Crystal record: Sr2TaVO7 (Cmcm)

The starting structure is that of Sr2Ta2O7 (Cmcm), with the Ta on one of its sites replaced by V.

VASP relaxed the atoms and the lattice in PBE+U, with PBE PAW potentials (O, V_pv, Sr_sv, Ta_pv), a 520 eV cutoff, Gaussian smearing of 0.05 eV, U = 3.25 eV on V d and 6×4×6 k-points along the computed cell's own vectors. r2SCAN was run once at that geometry, with no U, from the same starting spins. The spins are collinear and spin–orbit coupling is left out, so no moment has an orbital part. An atom's moment is the part within a sphere round it, so the atoms' moments needn't add up to the cell's.

Computing times, on virtual CPUs of a shared server
Method | k-points | Work | Runs | Total CPU time
PBE+U (VASP) | 6×4×6 | 1 cell of 22 atoms, relaxed | 3 | 2.8 h
r2SCAN (VASP) | 6×4×6 | 1 cell of 22 atoms, fixed geometry | 1 | 2 h
A total includes any relaxation, mostly from another method's geometry, and further runs for band edges, spin states, other properties or references, whose cells and meshes can differ.

A machine-learned potential finds that the relaxed structure, once disturbed, distorts and gains about 18 meV per atom or more. The PBE+U formation energy is against the pure elements, each relaxed by the same method but with no U on V. It includes the fitted corrections of Wang et al. (2021) that the Materials Project uses: −0.687 eV for each O and −1.700 eV for each V. In a test on known compounds, such values lay typically 0.05 eV per atom from measured enthalpies, and over 0.18 in one case of ten. It doesn't show whether the crystal is stable against other compounds.

Net spin moment of the 22-atom cell: PBE+U gives 0.00 μB, r2SCAN gives 0.00 μB
Formation energy: PBE+U gives −3.151 eV/atom
Volume: PBE+U gives 13.38 Å³ per atom

In PBE+U the state given has no atom with a moment of 0.1 μB or more, and a gap at the computed k-points. Its spins started with sizes of 3 μB on V. The crystal was first relaxed from a start with parallel spins, and one other pattern of signs was then tried at that geometry. That ended with much the same moments as the first. An order that wasn't tried may lie lower. The relaxation kept the symmetry of the atoms and their starting spins. Any distortions of under 0.02 Å were then averaged out.

The crystal is orthorhombic (Cmcm). Its 22-atom cell in extended XYZ format, in Å:
22
Lattice="3.9586 0 0 0 0 5.6733 1.9793 -13.1116 0" pbc="T T T"
O 0 0 0
O 0 0 2.837
O 1.979 -1.323 1.418
O 3.959 -11.788 4.255
O 1.979 -10.36 0.05
O 3.959 -2.752 5.623
O 3.959 -2.752 2.887
O 1.979 -10.36 2.787
O 1.979 -7.626 2.732
O 3.959 -5.486 2.942
O 3.959 -5.486 5.568
O 1.979 -7.626 0.105
O 3.959 -8.997 1.418
O 1.979 -4.114 4.255
V 1.979 -8.762 1.418
V 3.959 -4.35 4.255
Sr 3.959 -7.805 4.255
Sr 1.979 -5.306 1.418
Sr 3.959 -11.58 1.418
Sr 1.979 -1.531 4.255
Ta 1.979 -11.604 4.255
Ta 3.959 -1.508 1.418

Spin moments in μB, in the same order of atoms:
PBE+U: 0.00 0.00 0.00 0.00 0.00 0.00 0.00 0.00 0.00 0.00 0.00 0.00 0.00 0.00 0.00 0.00 0.00 0.00 0.00 0.00 0.00 0.00
r2SCAN: 0.00 0.00 0.00 0.00 0.00 0.00 0.00 0.00 0.00 0.00 0.00 0.00 0.00 0.00 0.00 0.00 0.00 0.00 0.00 0.00 0.00 0.00